Relaxed structures: RbFeF4

Biaxial strain was applied to RbFeF4 in the (001) plane. Positive strain is tensile. Indices refer to the conventional cell of the ordered crystal (P4/mmm). The atoms and the rest of the lattice relaxed, so that the only stress is the imposed one.

RbFeF4 (P4/mmm), spin-polarized, unstable to distortion according to a learned potential, relaxed in r2SCAN:
{"group": "P4/mmm", "cell": {"a": 3.883, "c": 6.411}, "sites": [["F", "2e", 0, 0.5, 0.5], ["F", "2h", 0.5, 0.5, 0.2059], ["Fe", "1d", 0.5, 0.5, 0.5], ["Rb", "1a", 0, 0, 0]]}

RbFeF4 (P4/mmm), +1% biaxial strain in the (001) plane, spin-polarized, relaxed in r2SCAN:
{"group": "P4/mmm", "cell": {"a": 3.921, "c": 6.378}, "sites": [["F", "2e", 0, 0.5, 0.5], ["F", "2h", 0.5, 0.5, 0.2055], ["Fe", "1d", 0.5, 0.5, 0.5], ["Rb", "1a", 0, 0, 0]]}

RbFeF4 (P4/mmm), +1% biaxial strain in the (001) plane, spin-polarized, relaxed in PBEsol:
{"group": "P4/mmm", "cell": {"a": 3.925, "c": 6.372}, "sites": [["F", "2e", 0, 0.5, 0.5], ["F", "2h", 0.5, 0.5, 0.2054], ["Fe", "1d", 0.5, 0.5, 0.5], ["Rb", "1a", 0, 0, 0]]}

RbFeF4 (P4/mmm), +2% biaxial strain in the (001) plane, spin-polarized, relaxed in r2SCAN:
{"group": "P4/mmm", "cell": {"a": 3.96, "c": 6.348}, "sites": [["F", "2e", 0, 0.5, 0.5], ["F", "2h", 0.5, 0.5, 0.2053], ["Fe", "1d", 0.5, 0.5, 0.5], ["Rb", "1a", 0, 0, 0]]}

RbFeF4 (P4/mmm), +2% biaxial strain in the (001) plane, spin-polarized, relaxed in PBEsol:
{"group": "P4/mmm", "cell": {"a": 3.964, "c": 6.341}, "sites": [["F", "2e", 0, 0.5, 0.5], ["F", "2h", 0.5, 0.5, 0.2052], ["Fe", "1d", 0.5, 0.5, 0.5], ["Rb", "1a", 0, 0, 0]]}

RbFeF4 (P4/mmm), +3% biaxial strain in the (001) plane, spin-polarized, relaxed in r2SCAN:
{"group": "P4/mmm", "cell": {"a": 3.999, "c": 6.32}, "sites": [["F", "2e", 0, 0.5, 0.5], ["F", "2h", 0.5, 0.5, 0.205], ["Fe", "1d", 0.5, 0.5, 0.5], ["Rb", "1a", 0, 0, 0]]}

RbFeF4 (P4/mmm), +3% biaxial strain in the (001) plane, spin-polarized, relaxed in PBEsol:
{"group": "P4/mmm", "cell": {"a": 4.003, "c": 6.311}, "sites": [["F", "2e", 0, 0.5, 0.5], ["F", "2h", 0.5, 0.5, 0.205], ["Fe", "1d", 0.5, 0.5, 0.5], ["Rb", "1a", 0, 0, 0]]}

RbFeF4 (P4/mmm), +3% biaxial strain in the (001) plane, other dimensions held, spin-polarized, relaxed in r2SCAN:
{"group": "P4/mmm", "cell": {"a": 3.999, "c": 6.41}, "sites": [["F", "2e", 0, 0.5, 0.5], ["F", "2h", 0.5, 0.5, 0.208], ["Fe", "1d", 0.5, 0.5, 0.5], ["Rb", "1a", 0, 0, 0]]}

RbFeF4 (P4/mmm), +3% biaxial strain in the (001) plane, other dimensions held, spin-polarized, relaxed in PBEsol:
{"group": "P4/mmm", "cell": {"a": 4.003, "c": 6.405}, "sites": [["F", "2e", 0, 0.5, 0.5], ["F", "2h", 0.5, 0.5, 0.2081], ["Fe", "1d", 0.5, 0.5, 0.5], ["Rb", "1a", 0, 0, 0]]}
